Relaxed structures: LiGaC

In LiGaC, a fraction x of the Ga atoms was replaced by Al. Every composition used one cell of 12 atoms with 4 of these sites, and the atoms and the lattice relaxed.

LiGaC (F-43m), relaxed in LDA (ABINIT):
{"group": "F-43m", "cell": {"a": 4.872}, "sites": [["C", "4a", 0, 0, 0], ["Ga", "4d", 0.25, 0.25, 0.75], ["Li", "4c", 0.25, 0.25, 0.25]]}

LiGaC (F-43m), relaxed in r2SCAN+D3(BJ) (GPAW):
{"group": "F-43m", "cell": {"a": 4.956}, "sites": [["C", "4a", 0, 0, 0], ["Ga", "4d", 0.25, 0.25, 0.75], ["Li", "4c", 0.25, 0.25, 0.25]]}

LiGaC (F-43m), relaxed in rev-vdW-DF2 (CP2K):
{"group": "F-43m", "cell": {"a": 4.986}, "sites": [["C", "4a", 0, 0, 0], ["Ga", "4d", 0.25, 0.25, 0.75], ["Li", "4c", 0.25, 0.25, 0.25]]}

Li4AlGa3C4 (P-43m), relaxed in LDA (ABINIT):
{"group": "P-43m", "cell": {"a": 4.863}, "sites": [["Al", "1b", 0.5, 0.5, 0.5], ["C", "4e", 0.2535, 0.2535, 0.7465], ["Ga", "3d", 0, 0, 0.5], ["Li", "1a", 0, 0, 0], ["Li", "3c", 0, 0.5, 0.5]]}

Li4AlGa3C4 (P-43m), relaxed in r2SCAN+D3(BJ) (GPAW):
{"group": "P-43m", "cell": {"a": 4.939}, "sites": [["Al", "1b", 0.5, 0.5, 0.5], ["C", "4e", 0.2546, 0.2546, 0.7454], ["Ga", "3d", 0, 0, 0.5], ["Li", "1a", 0, 0, 0], ["Li", "3c", 0, 0.5, 0.5]]}

Li2AlGaC2 (P-4m2), relaxed in PBEsol (VASP) (doubtful):
{"group": "P-4m2", "cell": {"a": 3.476, "c": 4.909}, "sites": [["Al", "1b", 0.5, 0.5, 0], ["C", "2g", 0, 0.5, 0.2429], ["Ga", "1d", 0, 0, 0.5], ["Li", "1a", 0, 0, 0], ["Li", "1c", 0.5, 0.5, 0.5]]}

Li2AlGaC2 (P-4m2), relaxed in LDA (ABINIT):
{"group": "P-4m2", "cell": {"a": 3.434, "c": 4.85}, "sites": [["Al", "1b", 0.5, 0.5, 0], ["C", "2g", 0, 0.5, 0.2431], ["Ga", "1d", 0, 0, 0.5], ["Li", "1a", 0, 0, 0], ["Li", "1c", 0.5, 0.5, 0.5]]}

Li2AlGaC2 (P-4m2), relaxed in r2SCAN+D3(BJ) (GPAW):
{"group": "P-4m2", "cell": {"a": 3.482, "c": 4.919}, "sites": [["Al", "1b", 0.5, 0.5, 0], ["C", "2g", 0, 0.5, 0.2409], ["Ga", "1d", 0, 0, 0.5], ["Li", "1a", 0, 0, 0], ["Li", "1c", 0.5, 0.5, 0.5]]}

Li4Al3GaC4 (P-43m), relaxed in LDA (ABINIT):
{"group": "P-43m", "cell": {"a": 4.844}, "sites": [["Al", "3d", 0, 0, 0.5], ["C", "4e", 0.2465, 0.2465, 0.7535], ["Ga", "1b", 0.5, 0.5, 0.5], ["Li", "1a", 0, 0, 0], ["Li", "3c", 0, 0.5, 0.5]]}

Li4Al3GaC4 (P-43m), relaxed in r2SCAN+D3(BJ) (GPAW):
{"group": "P-43m", "cell": {"a": 4.906}, "sites": [["Al", "3d", 0, 0, 0.5], ["C", "4e", 0.2455, 0.2455, 0.7545], ["Ga", "1b", 0.5, 0.5, 0.5], ["Li", "1a", 0, 0, 0], ["Li", "3c", 0, 0.5, 0.5]]}

LiAlC (F-43m), relaxed in LDA (ABINIT):
{"group": "F-43m", "cell": {"a": 4.833}, "sites": [["Al", "4d", 0.25, 0.25, 0.75], ["C", "4a", 0, 0, 0], ["Li", "4c", 0.25, 0.25, 0.25]]}

LiAlC (F-43m), relaxed in r2SCAN+D3(BJ) (GPAW):
{"group": "F-43m", "cell": {"a": 4.89}, "sites": [["Al", "4d", 0.25, 0.25, 0.75], ["C", "4a", 0, 0, 0], ["Li", "4c", 0.25, 0.25, 0.25]]}

LiAlC (F-43m), relaxed in rev-vdW-DF2 (CP2K):
{"group": "F-43m", "cell": {"a": 4.909}, "sites": [["Al", "4d", 0.25, 0.25, 0.75], ["C", "4a", 0, 0, 0], ["Li", "4c", 0.25, 0.25, 0.25]]}
